Relaxed structures: ZrH2

Hydrostatic pressure was applied to ZrH2. The atoms and the lattice relaxed at each pressure.

ZrH2 (I4/mmm), relaxed in LDA (ABINIT):
{"group": "I4/mmm", "cell": {"a": 3.499, "c": 4.301}, "sites": [["H", "4d", 0, 0.5, 0.25], ["Zr", "2a", 0, 0, 0]]}

ZrH2 (I4/mmm), at 5 GPa, relaxed in PBEsol (VASP):
{"group": "I4/mmm", "cell": {"a": 3.491, "c": 4.25}, "sites": [["H", "4d", 0, 0.5, 0.25], ["Zr", "2a", 0, 0, 0]]}

ZrH2 (I4/mmm), at 5 GPa, relaxed in LDA (ABINIT):
{"group": "I4/mmm", "cell": {"a": 3.473, "c": 4.224}, "sites": [["H", "4d", 0, 0.5, 0.25], ["Zr", "2a", 0, 0, 0]]}

ZrH2 (I4/mmm), at 5 GPa, relaxed in r2SCAN (VASP):
{"group": "I4/mmm", "cell": {"a": 3.494, "c": 4.347}, "sites": [["H", "4d", 0, 0.5, 0.25], ["Zr", "2a", 0, 0, 0]]}

ZrH2 (I4/mmm), at 10 GPa, relaxed in PBEsol (VASP):
{"group": "I4/mmm", "cell": {"a": 3.467, "c": 4.179}, "sites": [["H", "4d", 0, 0.5, 0.25], ["Zr", "2a", 0, 0, 0]]}

ZrH2 (I4/mmm), at 10 GPa, relaxed in LDA (ABINIT):
{"group": "I4/mmm", "cell": {"a": 3.451, "c": 4.155}, "sites": [["H", "4d", 0, 0.5, 0.25], ["Zr", "2a", 0, 0, 0]]}

ZrH2 (I4/mmm), at 10 GPa, relaxed in r2SCAN (VASP):
{"group": "I4/mmm", "cell": {"a": 3.47, "c": 4.275}, "sites": [["H", "4d", 0, 0.5, 0.25], ["Zr", "2a", 0, 0, 0]]}

ZrH2 (I4/mmm), at 15 GPa, relaxed in PBEsol (VASP):
{"group": "I4/mmm", "cell": {"a": 3.448, "c": 4.113}, "sites": [["H", "4d", 0, 0.5, 0.25], ["Zr", "2a", 0, 0, 0]]}

ZrH2 (I4/mmm), at 15 GPa, relaxed in LDA (ABINIT):
{"group": "I4/mmm", "cell": {"a": 3.433, "c": 4.089}, "sites": [["H", "4d", 0, 0.5, 0.25], ["Zr", "2a", 0, 0, 0]]}

ZrH2 (I4/mmm), at 15 GPa, relaxed in r2SCAN (VASP):
{"group": "I4/mmm", "cell": {"a": 3.448, "c": 4.21}, "sites": [["H", "4d", 0, 0.5, 0.25], ["Zr", "2a", 0, 0, 0]]}
